Computed properties of Pd2NiSn (Pmmn)

This crystal was built from Ag2NiSn (Pmmn; itself made from Ag3Sn by substitution) by replacing Ag by Pd.

How was it computed?
Structure relaxed by PBEsol in the program VASP. Relaxed separately: the machine-learned potential SevenNet-0.

Computing times, on virtual CPUs of a shared server
Method | k-points | One run
PBEsol (VASP) | 8×7×7 | 3.4 min on 2 CPUs
TPSS (VASP) | 8×7×7 | 4.4 min on 6 CPUs
SevenNet-0 | n/a | under 1 s on 1 CPU
One run is the wall time to compute the 8-atom cell from scratch, at fixed geometry with those k-points, plus any analysis of its bands, orbitals and charges, which differs between methods.

A machine-learned potential finds that this structure, once disturbed, distorts and gains at least 7 meV per atom. The density of states is a broadened average over interpolated bands, and can be 20% or more from the value at the Fermi level itself. The properties listed below are for a state with no moment on Ni.

Where are the atoms?
{"space_group": "Pmmn (No. 59, origin choice 1)", "abc_angstrom": [4.489, 5.571, 4.695], "angles": [90, 90, 90], "sites": [["Ni", "2b", 0, 0.5, 0.3091], ["Pd", "4e", 0, 0.25, 0.8166], ["Sn", "2a", 0, 0, 0.3236]]}

What does the calculation predict?
Property | PBEsol | SevenNet-0
Formation energy (eV/atom) | −0.393 | −0.382
Volume per atom (Å³) | 14.68 | 15.48
Bulk modulus (GPa) | n/a | 162
Density of states at E_F (states/eV per atom) | 0.50 | n/a

It has no band gap in PBEsol, and the states at the Fermi level are mainly Ni d and Pd d.

What is known of its stability?
At 0 K, SevenNet-0 finds no imaginary vibration in a supercell of 64 atoms.